Relaxed structures: TeF4

In TeF4, every Te atom was replaced by S or Se. Each began in the structure of TeF4, and the atoms and the lattice relaxed within its symmetry.

SF4 (P212121), relaxed in PBE+D3(BJ) (VASP):
{"group": "P2_12_12_1", "cell": {"a": 4.917, "b": 5.454, "c": 11.745}, "sites": [["F", "4a", 0.0299, 0.8265, 0.6767], ["F", "4a", 0.0938, 0.9424, 0.2193], ["F", "4a", 0.1403, 0.6686, 0.0728], ["F", "4a", 0.1878, 0.0762, 0.0284], ["S", "4a", 0.1802, 0.0867, 0.6248]]}

SeF4 (P212121), relaxed in PBE+D3(BJ) (VASP):
{"group": "P2_12_12_1", "cell": {"a": 5.273, "b": 5.707, "c": 10.659}, "sites": [["F", "4a", 0.0307, 0.1669, 0.6976], ["F", "4a", 0.0779, 0.084, 0.2166], ["F", "4a", 0.1847, 0.3582, 0.0387], ["F", "4a", 0.2192, 0.9228, 0.0046], ["Se", "4a", 0.1561, 0.8967, 0.6203]]}
